Relaxed structures: Al2O3

One point defect at a time was put into Al2O3: Al vacancy; O interstitial. The perfect cell has 40 atoms. Its lattice was held, and the atoms relaxed.

A neutral Al vacancy in Al2O3 (R-3c), 40-atom cell, spin-polarized, relaxed in PBEsol (Quantum ESPRESSO):
{"group": "R3", "cell": {"a": 9.56, "c": 13.029}, "sites": [["Al", "3a", 0, 0, 0.3361], ["Al", "3a", 0, 0, 0.6462], ["Al", "3a", 0, 0, 0.8517], ["Al", "9b", 0.0017, 0.5021, 0.148], ["Al", "9b", 0.0034, 0.5007, 0.3519], ["Al", "9b", 0.0038, 0.5032, 0.6469], ["Al", "9b", 0.0085, 0.5018, 0.8521], ["O", "9b", 0.0018, 0.6542, 0.248], ["O", "9b", 0.0024, 0.3462, 0.7526], ["O", "9b", 0.0136, 0.1806, 0.5828], ["O", "9b", 0.0157, 0.8149, 0.082], ["O", "9b", 0.1526, 0.1508, 0.7498], ["O", "9b", 0.1627, 0, 0.2575], ["O", "9b", 0.1678, 0.6795, 0.0825], ["O", "9b", 0.1699, 0.4873, 0.5853]]}

A neutral O interstitial in Al2O3 (R-3c), 40-atom cell, relaxed in PBEsol (Quantum ESPRESSO):
{"group": "C2", "cell": {"a": 10.291, "b": 9.56, "c": 7.023, "beta": 95.76}, "sites": [["Al", "4c", 0.1019, 0.7499, 0.898], ["Al", "4c", 0.1034, 0.7522, 0.398], ["Al", "4c", 0.1039, 0.2514, 0.8962], ["Al", "4c", 0.1051, 0.2477, 0.3872], ["Al", "4c", 0.1458, 0.9989, 0.0963], ["Al", "4c", 0.1461, 0.0027, 0.6033], ["Al", "4c", 0.1501, 0.5012, 0.1038], ["Al", "4c", 0.1558, 0.5049, 0.6113], ["O", "2a", 0, 0.0966, 0], ["O", "2a", 0, 0.5954, 0], ["O", "2b", 0, 0.9046, 0.5], ["O", "4c", 0.0071, 0.4175, 0.3963], ["O", "4c", 0.0742, 0.1764, 0.6503], ["O", "4c", 0.0754, 0.826, 0.1523], ["O", "4c", 0.0791, 0.6772, 0.6517], ["O", "4c", 0.0821, 0.3229, 0.1416], ["O", "4c", 0.1707, 0.9243, 0.8439], ["O", "4c", 0.1713, 0.0753, 0.3428], ["O", "4c", 0.1808, 0.4243, 0.8536], ["O", "4c", 0.1818, 0.5842, 0.3473], ["O", "4c", 0.2473, 0.3501, 0.5006], ["O", "4c", 0.2495, 0.653, 0.0012]]}
